Relaxed structures: ZrN

In ZrN, one N atom in 16 was replaced by H, C or O. All runs used one cell of 32 atoms, in which the atoms and the lattice relaxed.

H substituting for N in ZrN (Fm-3m), 1 in 16, relaxed in r2SCAN (VASP):
{"group": "Im-3m", "cell": {"a": 9.173}, "sites": [["H", "2a", 0, 0, 0], ["N", "6b", 0, 0, 0.5], ["N", "24h", 0, 0.253, 0.253], ["Zr", "8c", 0.25, 0.25, 0.25], ["Zr", "12d", 0, 0.25, 0.5], ["Zr", "12e", 0, 0, 0.2487]]}
